Relaxed structures: MgCd4ZnS6

One point defect at a time was put into MgCd4ZnS6: S vacancy (site 2 of 6); Cu interstitial. The perfect cell has 36 atoms. Its lattice was held, and the atoms relaxed.

A neutral S vacancy (site 2 of 6) in MgCd4ZnS6 (P3m1), 36-atom cell, relaxed in r2SCAN (VASP):
{"group": "P31m", "cell": {"a": 7.057, "c": 20.047}, "sites": [["Cd", "1a", 0, 0, 0.0346], ["Cd", "2b", "1/3", "2/3", 0.0034], ["Cd", "3c", 0, 0.6623, 0.4954], ["Cd", "3c", 0, 0.6732, 0.8369], ["Cd", "3c", 0, 0.7138, 0.1648], ["Mg", "1a", 0, 0, 0.6611], ["Mg", "2b", "1/3", "2/3", 0.6656], ["S", "1a", 0, 0, 0.451], ["S", "1a", 0, 0, 0.7842], ["S", "2b", "1/3", "2/3", 0.1315], ["S", "2b", "1/3", "2/3", 0.4453], ["S", "2b", "1/3", "2/3", 0.7898], ["S", "3c", 0, 0.664, 0.6241], ["S", "3c", 0, 0.674, 0.2942], ["S", "3c", 0, 0.685, 0.9654], ["Zn", "1a", 0, 0, 0.3343], ["Zn", "2b", "1/3", "2/3", 0.3268]]}

A neutral S vacancy (site 2 of 6) in MgCd4ZnS6 (P3m1), 36-atom cell, relaxed in PBEsol (VASP):
{"group": "P31m", "cell": {"a": 7.011, "c": 19.89}, "sites": [["Cd", "1a", 0, 0, 0.9641], ["Cd", "2b", "1/3", "2/3", 0.9962], ["Cd", "3c", 0, 0.2852, 0.8359], ["Cd", "3c", 0, 0.3264, 0.162], ["Cd", "3c", 0, 0.3378, 0.5052], ["Mg", "1a", 0, 0, 0.3392], ["Mg", "2b", "1/3", "2/3", 0.334], ["S", "1a", 0, 0, 0.2149], ["S", "1a", 0, 0, 0.5494], ["S", "2b", "1/3", "2/3", 0.2086], ["S", "2b", "1/3", "2/3", 0.5553], ["S", "2b", "1/3", "2/3", 0.8683], ["S", "3c", 0, 0.3143, 0.0336], ["S", "3c", 0, 0.3258, 0.7065], ["S", "3c", 0, 0.3364, 0.3768], ["Zn", "1a", 0, 0, 0.6667], ["Zn", "2b", "1/3", "2/3", 0.6742]]}

A neutral Cu interstitial in MgCd4ZnS6 (P3m1), 36-atom cell, relaxed in r2SCAN (VASP):
{"group": "P31m", "cell": {"a": 7.057, "c": 20.047}, "sites": [["Cd", "3c", 0, 0.3335, 0.5013], ["Cd", "3c", 0, 0.3368, 0.8297], ["Cd", "3c", 0, 0.3423, 0.1825], ["Cd", "3c", 0, 0.6902, 0.0005], ["Cu", "1a", 0, 0, 0.0938], ["Mg", "3c", 0, 0.6674, 0.6635], ["S", "3c", 0, 0.3334, 0.3083], ["S", "3c", 0, 0.3339, 0.6272], ["S", "3c", 0, 0.3526, 0.9557], ["S", "3c", 0, 0.6668, 0.4561], ["S", "3c", 0, 0.6698, 0.7843], ["S", "3c", 0, 0.6732, 0.1316], ["Zn", "3c", 0, 0.6674, 0.3406]]}

A neutral Cu interstitial in MgCd4ZnS6 (P3m1), 36-atom cell, relaxed in PBEsol (VASP):
{"group": "P31m", "cell": {"a": 7.011, "c": 19.89}, "sites": [["Cd", "3c", 0, 0.3182, 0.9991], ["Cd", "3c", 0, 0.658, 0.8174], ["Cd", "3c", 0, 0.6644, 0.1699], ["Cd", "3c", 0, 0.6666, 0.4997], ["Cu", "1a", 0, 0, 0.8966], ["Mg", "3c", 0, 0.3328, 0.3368], ["S", "3c", 0, 0.3278, 0.8699], ["S", "3c", 0, 0.3313, 0.2144], ["S", "3c", 0, 0.3333, 0.5446], ["S", "3c", 0, 0.6542, 0.0433], ["S", "3c", 0, 0.6663, 0.3734], ["S", "3c", 0, 0.6665, 0.6923], ["Zn", "3c", 0, 0.3331, 0.6611]]}
